Relaxed structures: Al5Sb3Se3

The amount of Si in Al5Sb3Se3 was varied, by putting it in place of one Al atom (next to 3 Sb and 1 Se) in cells of 66, 44 and 22 atoms. In each cell the atoms and the lattice relaxed.

Al5Sb3Se3 (Pmm2), relaxed in revTPSS (VASP):
{"group": "Pmm2", "cell": {"a": 4.165, "b": 12.482, "c": 6.025}, "sites": [["Al", "1a", 0, 0, 0.9991], ["Al", "2g", 0, 0.3491, 0.0472], ["Al", "2h", 0.5, 0.1807, 0.5036], ["Sb", "1c", 0.5, 0, 0.2675], ["Sb", "2g", 0, 0.1821, 0.7705], ["Se", "1b", 0, 0.5, 0.82], ["Se", "2h", 0.5, 0.3441, 0.2831]]}

Si substituting for Al (next to 3 Sb and 1 Se) in Al5Sb3Se3 (Pmm2), 3.33% Si, relaxed in r2SCAN (our DFT code):
66
Lattice="0 -0.0148 -11.9964 0 -12.4542 -0.0153 -12.5495 0 0" pbc="T T T"
Al -8.341 -8.152 -11.68
Al -0.026 -8.152 -11.68
Al -4.183 -8.109 -11.733
Al -8.364 -4.369 -11.699
Al -4.183 -4.354 -11.727
Al -0.002 -4.369 -11.699
Sb -10.458 -0.013 -10.399
Sb -6.269 -0.021 -10.4
Sb -2.097 -0.021 -10.4
Se -6.256 -8.183 -10.31
Se -2.111 -8.183 -10.31
Se -10.458 -4.288 -10.298
Se -6.269 -4.292 -10.311
Se -2.098 -4.292 -10.311
Se -10.458 -8.239 -10.249
Si -10.458 -10.248 -8.965
Al -6.261 -10.221 -9.01
Al -2.105 -10.221 -9.01
Al -6.269 -2.27 -8.972
Al -2.098 -2.27 -8.972
Al -10.458 -2.273 -8.949
Sb -12.547 -10.183 -7.419
Sb -8.369 -10.183 -7.419
Sb -4.183 -10.197 -7.389
Sb -8.359 -2.273 -7.378
Sb -4.183 -2.276 -7.377
Sb -0.007 -2.273 -7.378
Se -12.54 -6.218 -7.1
Se -8.376 -6.218 -7.1
Se -4.183 -6.226 -7.098
Al -12.533 -0.008 -6.002
Al -8.383 -0.008 -6.002
Al -4.183 -0.01 -5.996
Al -12.533 -8.089 -5.729
Al -8.383 -8.089 -5.729
Al -4.183 -8.104 -5.732
Al -8.364 -4.353 -5.709
Al -4.183 -4.36 -5.713
Al -0.002 -4.353 -5.709
Sb -10.458 -12.455 -4.401
Sb -6.283 -12.447 -4.423
Sb -2.083 -12.447 -4.423
Se -10.458 -8.182 -4.329
Se -6.28 -8.185 -4.347
Se -2.087 -8.185 -4.347
Se -10.458 -4.282 -4.31
Se -6.276 -4.283 -4.307
Se -2.09 -4.283 -4.307
Al -10.458 -10.2 -2.98
Al -6.275 -10.197 -2.995
Al -2.091 -10.197 -2.995
Al -10.458 -2.262 -2.969
Al -6.283 -2.251 -2.982
Al -2.083 -2.251 -2.982
Sb -8.363 -10.183 -1.394
Sb -4.183 -10.178 -1.405
Sb -0.003 -10.183 -1.394
Sb -12.546 -2.274 -1.375
Sb -8.37 -2.274 -1.375
Sb -4.183 -2.253 -1.398
Se -4.183 -6.214 -1.104
Se -12.508 -6.254 -1.041
Se -8.408 -6.254 -1.041
Al -8.354 -12.449 -0.019
Al -4.183 -12.446 -0.027
Al -0.013 -12.449 -0.019

Si substituting for Al (next to 3 Sb and 1 Se) in Al5Sb3Se3 (Pmm2), 3.33% Si, relaxed in PBEsol (our DFT code):
66
Lattice="0 -0.0136 -11.9064 0 -12.3979 -0.0141 -12.504 0 0" pbc="T T T"
Al -8.307 -8.103 -11.576
Al -4.168 -8.051 -11.634
Al -0.029 -8.103 -11.576
Al -8.334 -4.364 -11.599
Al -0.002 -4.364 -11.599
Al -4.168 -4.349 -11.634
Sb -10.42 -12.401 -10.331
Sb -6.242 -0.023 -10.327
Sb -2.094 -0.023 -10.327
Se -6.229 -8.09 -10.2
Se -2.107 -8.09 -10.2
Se -10.42 -4.311 -10.192
Se -6.244 -4.324 -10.207
Se -2.092 -4.324 -10.207
Se -10.42 -8.176 -10.14
Al -6.233 -10.164 -8.956
Al -2.103 -10.164 -8.956
Si -10.42 -10.197 -8.895
Al -10.42 -2.27 -8.881
Al -6.244 -2.273 -8.912
Al -2.092 -2.273 -8.912
Sb -12.501 -10.131 -7.366
Sb -8.339 -10.131 -7.366
Sb -4.168 -10.142 -7.328
Sb -8.325 -2.272 -7.317
Sb -4.168 -2.278 -7.315
Sb -0.011 -2.272 -7.317
Se -12.491 -6.187 -7.099
Se -8.349 -6.187 -7.099
Se -4.168 -6.194 -7.093
Al -12.486 -0.008 -5.964
Al -8.354 -0.008 -5.964
Al -4.168 -0.011 -5.959
Al -12.483 -8.034 -5.687
Al -8.357 -8.034 -5.687
Al -4.168 -8.048 -5.687
Al -8.334 -4.352 -5.66
Al -4.168 -4.358 -5.66
Al -0.002 -4.352 -5.66
Sb -10.42 -12.398 -4.361
Sb -6.261 -12.387 -4.387
Sb -2.075 -12.387 -4.387
Se -10.42 -8.091 -4.274
Se -6.262 -8.098 -4.3
Se -2.074 -8.098 -4.3
Se -10.42 -4.315 -4.253
Se -6.256 -4.315 -4.247
Se -2.08 -4.315 -4.247
Al -10.42 -10.136 -2.963
Al -6.253 -10.132 -2.981
Al -2.083 -10.132 -2.981
Al -10.42 -2.268 -2.953
Al -6.264 -2.253 -2.967
Al -2.072 -2.253 -2.967
Sb -8.331 -10.122 -1.381
Sb -4.168 -10.111 -1.393
Sb -0.005 -10.122 -1.381
Sb -12.499 -2.274 -1.357
Sb -8.341 -2.274 -1.357
Sb -4.168 -2.257 -1.39
Se -12.448 -6.23 -1.067
Se -8.392 -6.23 -1.067
Se -4.168 -6.185 -1.141
Al -8.322 -12.387 -0.029
Al -4.168 -12.388 -0.049
Al -0.014 -12.387 -0.029

Si substituting for Al (next to 3 Sb and 1 Se) in Al5Sb3Se3 (Pmm2), 5% Si, relaxed in r2SCAN (our DFT code):
44
Lattice="-8.3898 -0.0076 -5.9762 8.3898 -0.0076 -5.9762 0 -12.4432 -0.0159" pbc="T T T"
Al -0.002 -4.376 -11.653
Al -0.037 -8.139 -11.621
Sb -2.115 -12.45 -10.394
Sb 2.097 -12.444 -10.366
Se -2.146 -8.18 -10.3
Se -2.105 -4.298 -10.266
Se 2.097 -4.288 -10.261
Se 2.097 -8.238 -10.215
Al -2.109 -10.199 -8.985
Si 2.097 -10.228 -8.939
Al -2.117 -2.263 -8.947
Al 2.097 -2.276 -8.913
Sb -4.183 -10.177 -7.362
Sb 0.016 -10.165 -7.407
Sb 4.179 -10.165 -7.407
Sb -0.015 -2.269 -7.362
Sb 4.21 -2.269 -7.362
Sb -4.204 -2.282 -7.344
Se 0.004 -6.214 -7.097
Se 4.191 -6.214 -7.097
Se -4.242 -6.261 -7.023
Al -4.182 -12.442 -5.995
Al 0.028 -12.448 -6.007
Al 4.167 -12.448 -6.007
Al 8.377 -12.442 -5.995
Al 0.043 -8.071 -5.702
Al 4.152 -8.071 -5.702
Al -4.193 -4.368 -5.676
Al -0.002 -4.355 -5.698
Al 4.197 -4.355 -5.698
Al -4.158 -8.132 -5.645
Sb -2.08 -12.442 -4.418
Sb 2.097 -12.437 -4.386
Se -2.049 -8.172 -4.324
Se 2.097 -8.154 -4.306
Se -2.089 -4.29 -4.29
Se 2.097 -4.281 -4.307
Al -2.086 -10.191 -3.008
Al 2.097 -10.179 -2.966
Al -2.078 -2.256 -2.971
Al 2.097 -2.263 -2.963
Sb -0.012 -10.169 -1.386
Sb 0.009 -2.274 -1.368
Se 0.047 -6.253 -1.047

Si substituting for Al (next to 3 Sb and 1 Se) in Al5Sb3Se3 (Pmm2), 5% Si, relaxed in PBEsol (our DFT code):
44
Lattice="-8.3478 -0.0067 -5.9308 8.3478 -0.0067 -5.9308 0 -12.3831 -0.0138" pbc="T T T"
Al -0.036 -8.072 -11.53
Al -0.002 -4.374 -11.548
Sb -2.106 -12.39 -10.315
Sb 2.087 -12.382 -10.277
Se -2.138 -8.078 -10.194
Se -2.096 -4.335 -10.157
Se 2.087 -4.333 -10.151
Se 2.087 -8.144 -10.109
Si 2.087 -10.163 -8.873
Al -2.098 -10.133 -8.928
Al -2.11 -2.268 -8.886
Al 2.087 -2.286 -8.851
Sb -4.159 -10.111 -7.299
Sb 0.015 -10.105 -7.345
Sb 4.158 -10.105 -7.345
Sb -4.185 -2.286 -7.278
Sb -0.018 -2.271 -7.302
Sb 4.192 -2.271 -7.302
Se 0.005 -6.178 -7.099
Se 4.169 -6.178 -7.099
Se -4.226 -6.225 -7.023
Al -4.164 -12.382 -5.959
Al 0.032 -0.006 -5.957
Al 4.142 -0.006 -5.957
Al 0.045 -8.007 -5.662
Al 4.129 -8.007 -5.662
Al -4.138 -8.065 -5.599
Al -4.172 -4.367 -5.618
Al -0.003 -4.353 -5.645
Al 4.177 -4.353 -5.645
Sb -2.067 -12.383 -4.384
Sb 2.087 -12.376 -4.342
Se -2.036 -8.071 -4.263
Se 2.087 -8.053 -4.244
Se -2.078 -4.328 -4.226
Se 2.087 -4.318 -4.247
Al -2.076 -10.126 -2.997
Al -2.064 -2.261 -2.955
Al 2.087 -10.11 -2.948
Al 2.087 -2.272 -2.946
Sb -0.014 -10.104 -1.368
Sb 0.011 -2.279 -1.347
Se 0.052 -6.218 -1.093
Al -0.01 -12.375 -0.028

Si substituting for Al (next to 3 Sb and 1 Se) in Al5Sb3Se3 (Pmm2), 10% Si, relaxed in r2SCAN (our DFT code):
22
Lattice="-4.2122 -0.0248 -5.9613 4.2122 -0.0248 -5.9613 0 -12.4321 -0.0521" pbc="T T T"
Al -0.01 -8.15 -11.641
Al -0.001 -4.396 -11.627
Si 2.106 -10.232 -8.936
Al -2.106 -2.309 -8.918
Al 2.106 -2.273 -8.91
Sb -0.026 -10.174 -7.418
Sb -0.003 -2.293 -7.339
Se -0.031 -6.245 -7.043
Al 0.014 -12.446 -6.034
Al 0.01 -8.125 -5.679
Al 0.001 -4.371 -5.665
Sb -2.106 -12.414 -4.456
Sb 2.106 -0.035 -4.388
Se -2.106 -8.208 -4.283
Se 2.106 -8.177 -4.339
Se -2.106 -4.273 -4.282
Se 2.106 -4.307 -4.285
Al 2.106 -10.208 -3.058
Sb 0.026 -10.149 -1.457
Sb 0.003 -2.268 -1.378
Se 0.031 -6.22 -1.082
Al -0.014 -12.421 -0.073

Si substituting for Al (next to 3 Sb and 1 Se) in Al5Sb3Se3 (Pmm2), 10% Si, relaxed in PBEsol (our DFT code):
22
Lattice="-4.2076 -0.0292 -5.8918 4.2076 -0.0292 -5.8918 0 -12.3664 -0.0609" pbc="T T T"
Al -0.019 -8.094 -11.507
Al 0 -4.402 -11.466
Si 2.104 -10.173 -8.851
Al -2.104 -2.33 -8.816
Al 2.104 -2.28 -8.808
Sb -0.017 -10.107 -7.351
Sb -0.004 -2.302 -7.246
Se -0.045 -6.208 -7.015
Al 0.019 -12.382 -5.988
Al 0.019 -8.064 -5.615
Al 0 -4.373 -5.574
Sb -2.104 -12.338 -4.415
Se 2.104 -8.073 -4.269
Sb 2.104 -0.045 -4.336
Se -2.104 -8.138 -4.235
Se 2.104 -4.352 -4.204
Se -2.104 -4.307 -4.199
Al 2.104 -10.142 -3.05
Sb 0.017 -10.078 -1.459
Sb 0.004 -2.273 -1.354
Se 0.045 -6.179 -1.123
Al -0.019 -12.353 -0.097

Si substituting for Al (next to 3 Sb and 1 Se) in Al5Sb3Se3 (Pmm2), 10% Si, relaxed in revTPSS (VASP):
22
Lattice="-4.2219 -0.0279 -5.9337 4.2219 -0.0279 -5.9337 0 -12.4387 -0.0582" pbc="T T T"
Al -0.012 -8.153 -11.588
Al 0 -4.412 -11.553
Si 2.111 -10.24 -8.898
Al -2.111 -2.329 -8.879
Al 2.111 -2.274 -8.87
Sb -0.029 -10.172 -7.4
Sb -0.004 -2.306 -7.3
Se -0.044 -6.246 -7.028
Al 0.014 -12.452 -6.027
Al 0.012 -8.125 -5.655
Al 0 -4.384 -5.62
Sb -2.111 -12.405 -4.441
Sb 2.111 -0.047 -4.374
Se -2.111 -8.213 -4.265
Se 2.111 -8.158 -4.316
Se -2.111 -4.29 -4.245
Se 2.111 -4.342 -4.25
Al 2.111 -10.215 -3.073
Sb 0.029 -10.145 -1.466
Sb 0.004 -2.279 -1.366
Se 0.044 -6.219 -1.094
Al -0.014 -12.424 -0.093
